Relaxed structures: Sr2HfSnO6

In Sr2HfSnO6, every Hf atom was replaced by Ti, Zr or Nb. Each began in the structure of Sr2HfSnO6, and the atoms and the lattice relaxed within its symmetry.

Sr2TiSnO6 (I4/m), held on the lattice of Sr2HfSnO6, relaxed in PBEsol (VASP):
{"group": "I4/m", "cell": {"a": 5.698, "c": 8.221}, "sites": [["O", "4e", 0, 0, 0.2562], ["O", "8h", 0.2044, 0.2825, 0.5], ["Sn", "2a", 0, 0, 0], ["Sr", "4d", 0, 0.5, 0.25], ["Ti", "2b", 0, 0, 0.5]]}
